Relaxed structures: Sc2AgAl2

One point defect at a time was put into Sc2AgAl2: Ag-on-Sc antisite; Ag vacancy; Al interstitial. The perfect cell has 30 atoms. Its lattice was held, and the atoms relaxed.

A neutral Ag-on-Sc antisite in Sc2AgAl2 (P4/mbm), 30-atom cell, relaxed in r2SCAN:
{"group": "Amm2", "cell": {"a": 13.009, "b": 9.51, "c": 9.51}, "sites": [["Ag", "2a", 0, 0, 0.6676], ["Ag", "4e", 0.5, 0.2408, 0.7364], ["Ag", "8f", 0.1584, 0.2363, 0.2632], ["Al", "2b", 0.5, 0, 0.1497], ["Al", "2b", 0.5, 0, 0.8747], ["Al", "4c", 0.1598, 0, 0.1205], ["Al", "4c", 0.1675, 0, 0.8429], ["Al", "4e", 0.5, 0.1374, 0.4766], ["Al", "8f", 0.1659, 0.1354, 0.5241], ["Sc", "2a", 0, 0, 0.3377], ["Sc", "4c", 0.3193, 0, 0.334], ["Sc", "4c", 0.3453, 0, 0.6621], ["Sc", "4d", 0, 0.166, 0.9907], ["Sc", "8f", 0.3311, 0.164, 0.9987]]}

A neutral Ag-on-Sc antisite in Sc2AgAl2 (P4/mbm), 30-atom cell, relaxed in PBEsol:
{"group": "Amm2", "cell": {"a": 12.853, "b": 9.459, "c": 9.459}, "sites": [["Ag", "2a", 0, 0, 0.6663], ["Ag", "4e", 0.5, 0.2414, 0.7376], ["Ag", "8f", 0.1594, 0.237, 0.2625], ["Al", "2b", 0.5, 0, 0.1492], ["Al", "2b", 0.5, 0, 0.8743], ["Al", "4c", 0.1596, 0, 0.1213], ["Al", "4c", 0.1669, 0, 0.8436], ["Al", "4e", 0.5, 0.1376, 0.4786], ["Al", "8f", 0.1659, 0.1356, 0.5228], ["Sc", "2a", 0, 0, 0.3372], ["Sc", "4c", 0.3196, 0, 0.3338], ["Sc", "4c", 0.3449, 0, 0.6627], ["Sc", "4d", 0, 0.1664, 0.9903], ["Sc", "8f", 0.3311, 0.1641, 0.999]]}

A neutral Ag vacancy in Sc2AgAl2 (P4/mbm), 30-atom cell, relaxed in r2SCAN:
{"group": "P4/m", "cell": {"a": 6.725, "c": 13.009}, "sites": [["Ag", "1c", 0.5, 0.5, 0], ["Ag", "2g", 0, 0, 0.3335], ["Ag", "2h", 0.5, 0.5, 0.3236], ["Al", "4j", 0.1191, 0.338, 0], ["Al", "8l", 0.1343, 0.3602, 0.3339], ["Sc", "4k", 0.1666, 0.6627, 0.5], ["Sc", "8l", 0.1747, 0.6519, 0.1664]]}

A neutral Ag vacancy in Sc2AgAl2 (P4/mbm), 30-atom cell, relaxed in PBEsol:
{"group": "P4/m", "cell": {"a": 6.688, "c": 12.853}, "sites": [["Ag", "1c", 0.5, 0.5, 0], ["Ag", "2g", 0, 0, 0.3313], ["Ag", "2h", 0.5, 0.5, 0.3243], ["Al", "4j", 0.12, 0.338, 0], ["Al", "8l", 0.135, 0.3606, 0.334], ["Sc", "4k", 0.1663, 0.6632, 0.5], ["Sc", "8l", 0.1734, 0.6538, 0.1668]]}

A neutral Al interstitial in Sc2AgAl2 (P4/mbm), 30-atom cell, relaxed in r2SCAN:
{"group": "P4", "cell": {"a": 6.725, "c": 13.009}, "sites": [["Ag", "1a", 0, 0, 0.2636], ["Ag", "1a", 0, 0, 0.4923], ["Ag", "1a", 0, 0, 0.8467], ["Ag", "1b", 0.5, 0.5, 0.165], ["Ag", "1b", 0.5, 0.5, 0.5003], ["Ag", "1b", 0.5, 0.5, 0.833], ["Al", "1a", 0, 0, 0.0692], ["Al", "4d", 0.1279, 0.3495, 0.1659], ["Al", "4d", 0.1334, 0.3603, 0.5033], ["Al", "4d", 0.1335, 0.3605, 0.83], ["Sc", "4d", 0.166, 0.6636, 0.6668], ["Sc", "4d", 0.1795, 0.6473, 0.3382], ["Sc", "4d", 0.1795, 0.6472, 0.9949]]}

A neutral Al interstitial in Sc2AgAl2 (P4/mbm), 30-atom cell, relaxed in PBEsol:
{"group": "P4", "cell": {"a": 6.688, "c": 12.853}, "sites": [["Ag", "1a", 0, 0, 0.2608], ["Ag", "1a", 0, 0, 0.4916], ["Ag", "1a", 0, 0, 0.8424], ["Ag", "1b", 0.5, 0.5, 0.1661], ["Ag", "1b", 0.5, 0.5, 0.5019], ["Ag", "1b", 0.5, 0.5, 0.8313], ["Al", "1a", 0, 0, 0.0628], ["Al", "4d", 0.1277, 0.3485, 0.1665], ["Al", "4d", 0.1335, 0.36, 0.8307], ["Al", "4d", 0.1336, 0.3603, 0.5036], ["Sc", "4d", 0.1656, 0.6647, 0.6672], ["Sc", "4d", 0.1793, 0.6476, 0.3387], ["Sc", "4d", 0.1809, 0.6445, 0.9958]]}
